Monoclinic Pb6S2Se3Te from first principles

The starting structure is a calculated one from the Alexandria database (agm004603255).

The geometry is from r2SCAN (our DFT code, 500 eV cutoff) under symmetry constraints. Values from PBEsol (our DFT code) and the machine-learned potential PET-MAD-S 1.6 follow a separate relaxation.

Computing times, on virtual CPUs of a shared AMD EPYC server
Method | k-points | One run
r2SCAN (our DFT code) | 6×3×6 | 2.1 min on 1 CPU
r2SCAN (VASP) | 6×3×6 | not given
PBEsol (our DFT code) | 6×3×6 | 84 s on 1 CPU
mBJ (VASP) | 6×3×6 | not given
HSE06 (VASP) | 3×2×3 | not given
PET-MAD-S 1.6 | n/a | under 1 s on 1 CPU
One run is the wall time to compute the 12-atom cell from scratch, at fixed geometry with those k-points, plus any analysis of its bands, orbitals and charges, which differs between methods. Semilocal runs correct the energies, forces and stresses of HSE06 (VASP) for a coarse k-mesh, and a single run's time leaves them out.

The formation energy's elemental references include the S8 molecule.

{"space_group": "C2/m (No. 12)", "abc_angstrom": [19.034, 4.366, 8.741], "angles": [90, 103.28, 90], "sites": [["S", "4i", 0.329, 0, 0.6682], ["Se", "2c", 0, 0, 0.5], ["Se", "4i", 0.3367, 0, 0.1723], ["Te", "2a", 0, 0, 0], ["Pb", "4i", 0.1704, 0, 0.5819], ["Pb", "4i", 0.1724, 0, 0.098], ["Pb", "4i", 0.5026, 0, 0.2644]]}

Method | Formation energy (eV/atom) | Bulk modulus (GPa) | Shear modulus (GPa)
r2SCAN | −0.635 | n/a | n/a
PBEsol | −0.500 | 53 | 29
PET-MAD-S 1.6 | −0.645 | 34 | 18

The polar vibrations of monochalcogenides of Ge, Sn or Pb are sensitive to the pseudopotential, the basis and, with a narrow gap or none, the k-mesh. Under one functional, two programs can differ on them by tens of cm⁻¹, and even on whether the cell is stable, so a difference between methods needn't come from the functional. At 0 K, PBEsol finds no imaginary vibration at the zone centre.